Relaxed structures: Nb2W4Mo

In Nb2W4Mo, a fraction x of the Mo atoms was replaced by Ta. Every composition used one cell of 14 atoms with 2 of these sites, and the atoms and the lattice relaxed.

Nb2W4Mo (Fmm2), relaxed in PBE (VASP):
{"group": "Fmm2", "cell": {"a": 3.206, "b": 4.541, "c": 31.85}, "sites": [["Mo", "4a", 0, 0, 0.5697], ["Nb", "4a", 0, 0, 0.1422], ["Nb", "4a", 0, 0, 0.8575], ["W", "4a", 0, 0, 0.0004], ["W", "4a", 0, 0, 0.2846], ["W", "4a", 0, 0, 0.4305], ["W", "4a", 0, 0, 0.7151]]}

Nb2W4Ta (Fmm2), relaxed in PBE (VASP):
{"group": "Fmm2", "cell": {"a": 3.222, "b": 4.581, "c": 32.029}, "sites": [["Nb", "4a", 0, 0, 0.1448], ["Nb", "4a", 0, 0, 0.8571], ["Ta", "4a", 0, 0, 0.5694], ["W", "4a", 0, 0, 0.2852], ["W", "4a", 0, 0, 0.4291], ["W", "4a", 0, 0, 0.7166], ["W", "4a", 0, 0, 0.9977]]}
